Computed properties of Sc3SiSe2 (Immm)

The starting structure is a calculated one from the Alexandria database (agm003429090).

How was it computed?
We optimised the atoms and lattice with plane-wave r2SCAN in our DFT code, keeping the symmetry. For comparison we relaxed it with PBEsol (our DFT code), the machine-learned potential PET-OMat-S and the hybrid HSE06 (our DFT code).

Computing times, on virtual CPUs of a shared AMD EPYC server
Method | k-points | One run
r2SCAN (our DFT code) | 11×11×11 | 89 s on 1 CPU
r2SCAN (VASP) | 11×11×11 | not given
PBEsol (our DFT code) | 11×11×11 | 67 s on 2 CPUs
MVS (VASP) | 11×11×11 | not given
r2SCAN+D3(BJ)-ATM (our DFT code) | 11×11×11 | 64 s on 1 CPU
HSE06 (our DFT code) | 10×10×10 | 42 s on 12 CPUs
PET-OMat-S | n/a | under 1 s on 1 CPU
One run is the wall time to compute the 6-atom cell from scratch, at fixed geometry with those k-points, plus any analysis of its bands, orbitals and charges, which differs between methods.

HSE06 tends to make a metal's bands too wide and its moments too large, so a GGA is often nearer to measurement. The density of states is a broadened average over interpolated bands, and can be 20% or more from the value at the Fermi level itself. The k-mesh alone can make changes of about 3% in the density of states, so its trend here is hardly resolved.

Where are the atoms?
The crystal is orthorhombic (Immm). Its primitive cell in POSCAR format:
Sc3SiSe2
1.0
-3.8604 0 0
0 -5.4433 0
-1.9302 -2.7216 5.8537
Si Sc Se
1 3 2
Direct
0 0.5 0
0 0 0
0.656 0.656 0.688
0.344 0.344 0.312
0.3307 0.8307 0.3386
0.6693 0.1693 0.6614

What is known of its stability?
At 0 K, PBEsol finds no imaginary vibration at the zone centre.

What does the calculation predict?
Property | Method and value
Formation energy (eV/atom) | r2SCAN gives −1.562, PBEsol gives −1.429, PET-OMat-S gives −1.363, HSE06 gives −1.534
Bulk modulus (GPa) | PBEsol gives 87, PET-OMat-S gives 79, HSE06 gives 85
Density of states within 0.4 eV of E_F (states/eV per atom) | r2SCAN gives 0.33, PBEsol gives 0.34, HSE06 gives 0.27
Shear modulus (GPa) | PBEsol gives 56, PET-OMat-S gives 48, HSE06 gives 58